Relaxed structures: HfTiMo2N4

One point defect at a time was put into HfTiMo2N4: Hf-on-Ti antisite; Hf vacancy. The perfect cell has 32 atoms. Its lattice was held, and the atoms relaxed.

A neutral Hf-on-Ti antisite in HfTiMo2N4 (C2/m), 32-atom cell, relaxed in r2SCAN:
{"group": "P-1", "cell": {"a": 6.338, "b": 7.566, "c": 7.754, "alpha": 77.05, "beta": 85.01, "gamma": 67.11}, "sites": [["Hf", "1a", 0, 0, 0], ["Hf", "2i", 0.1264, 0.8729, 0.3785], ["Hf", "2i", 0.3788, 0.6209, 0.1271], ["Mo", "2i", 0.0476, 0.4487, 0.1768], ["Mo", "2i", 0.2016, 0.3027, 0.5725], ["Mo", "2i", 0.297, 0.2044, 0.9241], ["Mo", "2i", 0.4504, 0.0522, 0.3285], ["N", "2i", 0.0573, 0.7002, 0.9825], ["N", "2i", 0.078, 0.1813, 0.3829], ["N", "2i", 0.1725, 0.5691, 0.3663], ["N", "2i", 0.2007, 0.0447, 0.7612], ["N", "2i", 0.3021, 0.4583, 0.731], ["N", "2i", 0.3339, 0.9307, 0.1358], ["N", "2i", 0.4205, 0.3177, 0.117], ["N", "2i", 0.4475, 0.7915, 0.5166], ["Ti", "1h", 0.5, 0.5, 0.5], ["Ti", "2i", 0.2522, 0.7486, 0.7481]]}

A neutral Hf-on-Ti antisite in HfTiMo2N4 (C2/m), 32-atom cell, relaxed in PBEsol (doubtful: it relaxed to a cell whose proportions differ from the given one's by over 8%):
{"group": "P-1", "cell": {"a": 6.341, "b": 7.535, "c": 7.637, "alpha": 77.3, "beta": 85.05, "gamma": 66.14}, "sites": [["Hf", "1a", 0, 0, 0], ["Hf", "2i", 0.1267, 0.8733, 0.3781], ["Hf", "2i", 0.3783, 0.6215, 0.1267], ["Mo", "2i", 0.0556, 0.4409, 0.1843], ["Mo", "2i", 0.1938, 0.31, 0.5652], ["Mo", "2i", 0.3045, 0.1965, 0.9311], ["Mo", "2i", 0.4442, 0.059, 0.3202], ["N", "2i", 0.0545, 0.6965, 0.9846], ["N", "2i", 0.0743, 0.1818, 0.3817], ["N", "2i", 0.1757, 0.5687, 0.3675], ["N", "2i", 0.2026, 0.0482, 0.7593], ["N", "2i", 0.3001, 0.4545, 0.7336], ["N", "2i", 0.3315, 0.9314, 0.1344], ["N", "2i", 0.4251, 0.3167, 0.1184], ["N", "2i", 0.4498, 0.795, 0.5148], ["Ti", "1h", 0.5, 0.5, 0.5], ["Ti", "2i", 0.2521, 0.7484, 0.7482]]}

A neutral Hf vacancy in HfTiMo2N4 (C2/m), 32-atom cell, relaxed in r2SCAN:
{"group": "P-1", "cell": {"a": 6.338, "b": 7.566, "c": 7.754, "alpha": 77.05, "beta": 85.01, "gamma": 67.11}, "sites": [["Hf", "1c", 0, 0.5, 0], ["Hf", "2i", 0.2652, 0.2332, 0.7331], ["Mo", "2i", 0.0817, 0.925, 0.2004], ["Mo", "2i", 0.1885, 0.8303, 0.5437], ["Mo", "2i", 0.3292, 0.6751, 0.9548], ["Mo", "2i", 0.4173, 0.5776, 0.3024], ["N", "2i", 0.0505, 0.1971, 0.9864], ["N", "2i", 0.0682, 0.6722, 0.3917], ["N", "2i", 0.1647, 0.0872, 0.3558], ["N", "2i", 0.2047, 0.5461, 0.7616], ["N", "2i", 0.2859, 0.9355, 0.7533], ["N", "2i", 0.3215, 0.4151, 0.1457], ["N", "2i", 0.4333, 0.8339, 0.1091], ["N", "2i", 0.4506, 0.3208, 0.5059], ["Ti", "2i", 0.1187, 0.3687, 0.3709], ["Ti", "2i", 0.3731, 0.1279, 0.1301]]}

A neutral Hf vacancy in HfTiMo2N4 (C2/m), 32-atom cell, relaxed in PBEsol (doubtful: it relaxed to a cell whose proportions differ from the given one's by over 8%):
{"group": "P-1", "cell": {"a": 6.341, "b": 7.535, "c": 7.637, "alpha": 77.3, "beta": 85.05, "gamma": 66.14}, "sites": [["Hf", "1c", 0, 0.5, 0], ["Hf", "2i", 0.2635, 0.2357, 0.7353], ["Mo", "2i", 0.0761, 0.9295, 0.1979], ["Mo", "2i", 0.1887, 0.8286, 0.5496], ["Mo", "2i", 0.3258, 0.678, 0.9494], ["Mo", "2i", 0.4228, 0.5726, 0.3041], ["N", "2i", 0.0499, 0.1951, 0.9886], ["N", "2i", 0.0712, 0.6738, 0.39], ["N", "2i", 0.1646, 0.0849, 0.3573], ["N", "2i", 0.2061, 0.5501, 0.76], ["N", "2i", 0.2894, 0.936, 0.7522], ["N", "2i", 0.3232, 0.4165, 0.144], ["N", "2i", 0.4302, 0.8315, 0.1093], ["N", "2i", 0.4504, 0.3208, 0.5053], ["Ti", "2i", 0.12, 0.371, 0.3719], ["Ti", "2i", 0.3713, 0.1279, 0.1281]]}
